Relaxed structures: YPb2TaO6

In YPb2TaO6 at 12 GPa, every Pb atom was replaced by Ge, Sr, Sn or Ba. Each began in the structure of YPb2TaO6, and the atoms and the lattice relaxed at 12 GPa within its symmetry.

YGe2TaO6 (P4/mmm), at 12 GPa, relaxed in PBE (GPAW):
{"group": "P4/mmm", "cell": {"a": 4.056, "c": 8.125}, "sites": [["Ge", "2g", 0, 0, 0.2907], ["O", "2e", 0, 0.5, 0.5], ["O", "2f", 0, 0.5, 0], ["O", "2h", 0.5, 0.5, 0.237], ["Ta", "1c", 0.5, 0.5, 0], ["Y", "1d", 0.5, 0.5, 0.5]]}

YSr2TaO6 (P4/mmm), at 12 GPa, relaxed in PBE (GPAW):
{"group": "P4/mmm", "cell": {"a": 4.106, "c": 8.208}, "sites": [["O", "2e", 0, 0.5, 0.5], ["O", "2f", 0, 0.5, 0], ["O", "2h", 0.5, 0.5, 0.2326], ["Sr", "2g", 0, 0, 0.2744], ["Ta", "1c", 0.5, 0.5, 0], ["Y", "1d", 0.5, 0.5, 0.5]]}

YSn2TaO6 (P4/mmm), at 12 GPa, relaxed in PBE (GPAW):
{"group": "P4/mmm", "cell": {"a": 4.1, "c": 8.197}, "sites": [["O", "2e", 0, 0.5, 0.5], ["O", "2f", 0, 0.5, 0], ["O", "2h", 0.5, 0.5, 0.2347], ["Sn", "2g", 0, 0, 0.2782], ["Ta", "1c", 0.5, 0.5, 0], ["Y", "1d", 0.5, 0.5, 0.5]]}

YBa2TaO6 (P4/mmm), at 12 GPa, relaxed in PBE (GPAW):
{"group": "P4/mmm", "cell": {"a": 4.159, "c": 8.33}, "sites": [["Ba", "2g", 0, 0, 0.2667], ["O", "2e", 0, 0.5, 0.5], ["O", "2f", 0, 0.5, 0], ["O", "2h", 0.5, 0.5, 0.2302], ["Ta", "1c", 0.5, 0.5, 0], ["Y", "1d", 0.5, 0.5, 0.5]]}
